Computed properties of Zn5CuSiO8 (Immm)

This crystal was derived from Cd6SnO8 (Fm-3m) by replacing 83.3% of the Cd by Zn in an ordered pattern, then replacing Sn by Si, then replacing Cd by Cu.

Method
We optimised the atoms and lattice with plane-wave r2SCAN in VASP, keeping the symmetry. We then ran the hybrid HSE06 (VASP) on the result. For comparison we relaxed it with PBEsol (VASP) and the machine-learned potential SevenNet-0.

Computing times, on virtual CPUs of a shared Intel Xeon server
Method | k-points | One run
r2SCAN (VASP) | 7×7×7 | 7.3 min on 16 CPUs
PBEsol (VASP) | 7×7×7 | 3.8 min on 8 CPUs
TM (VASP) | 7×7×7 | 8.4 min on 16 CPUs
r2SCAN+D3(BJ) (VASP) | 7×7×7 | 13 min on 16 CPUs
HSE06 (VASP) | 4×4×4 | 85 min on 16 CPUs
HSE06+BSE (VASP) | 5×5×5 | 64 min on 16 CPUs
SevenNet-0 | n/a | under 1 s on 1 CPU
One run is the wall time to compute the 15-atom cell from scratch, at fixed geometry with those k-points, plus any analysis of its bands, orbitals and charges, which differs between methods. The time of a method with +BSE in its name includes its semilocal bands and screening, but not the run whose gap it borrows.

Optical values are for the mean permittivity over polarisations, from direct transitions, broadened by 0.1 eV or more, and lack excitons, local fields and phonons. They have a k-mesh of their own (10×10×10), which can leave them a few per cent off. The onset of absorption is not the band gap. In tests on known crystals, it was typically 23% too low in PBEsol and 8% too low in r2SCAN. Where d or f shells are partly filled, semilocal DFT can put their empty levels several eV too low, or make an insulator a metal, and the spectrum is then far off. In tests on transparent crystals, the index at 589 nm was typically 11% too high in PBEsol and 6% too high in r2SCAN. The spins were started parallel, and another order may lie lower.

Structure
data_Zn5CuSiO8
_symmetry_space_group_name_H-M 'Immm'
_symmetry_Int_Tables_number 71
_cell_length_a 5.77
_cell_length_b 6.001
_cell_length_c 8.707
_cell_angle_alpha 90
_cell_angle_beta 90
_cell_angle_gamma 90
loop_
_atom_site_label
_atom_site_fract_x
_atom_site_fract_y
_atom_site_fract_z
O1 0 0.5 0.229
O2 0 0 0.2105
O3 0.2255 0.2084 0
Zn1 0 0.5 0
Zn2 0.25 0.25 0.25
Cu1 0.5 0 0
Si1 0 0 0

Properties
Property | r2SCAN | HSE06 | PBEsol | SevenNet-0
Band gap (eV) | 0.64 | 2.85 | 0.00 | n/a
Formation energy (eV/atom) | −1.704 | n/a | −1.544 | −1.481
Spin moment per atom (μB) | 0.07 | 0.07 | 0.06 | n/a
Volume per atom (Å³) | 10.05 | n/a | 10.04 | 10.45
Onset of strong absorption (10 per μm), in eV | 3.66 | n/a | n/a | n/a
Reflectance at 589 nm (%) | 14.3 | n/a | 12.4 | n/a

In r2SCAN the valence edge is mainly Cu d and O p; the conduction edge is mainly Cu d. In Quantum ESPRESSO, PBEsol converged to another spin state. Excitons were added by the Bethe-Salpeter equation (HSE06+BSE, in VASP), on r2SCAN bands moved rigidly to the gap of HSE06. In tests, such excitons' binding energies lay 10 to 90% above those of published calculations. The ions are held still. In a polar crystal their screening weakens the real binding, at times severalfold if it is well under 1 eV. In a magnet the binding energy is rough, and excitons that flip a spin are left out. In HSE06+BSE, the lowest direct exciton's binding energy is 2.46 eV. The binding energy counts from the smallest direct gap, and that exciton is dark or weak.

Stability
At 0 K, SevenNet-0 finds no imaginary vibration at the zone centre.